Relaxed structures: NiZn

Films of NiZn with (110) faces were cut to different thicknesses. Each has the bulk's composition, and bare surfaces. The in-plane lattice was held at the bulk's, and all atoms relaxed.

The (110) surface of NiZn (P4/mmm), 11.3 Å film, relaxed in PBEsol (Quantum ESPRESSO):
12
Lattice="3.224 0 0 0 3.7671 0 0 0 22.4354" pbc="T T F"
Zn 1.612 0 6.412
Ni 0 1.884 6.632
Ni 0 0 8.359
Zn 1.612 1.884 8.415
Zn 1.612 0 10.27
Ni 0 1.884 10.274
Ni 0 0 12.162
Zn 1.612 1.884 12.166
Zn 1.612 0 14.021
Ni 0 1.884 14.076
Ni 0 0 15.803
Zn 1.612 1.884 16.023
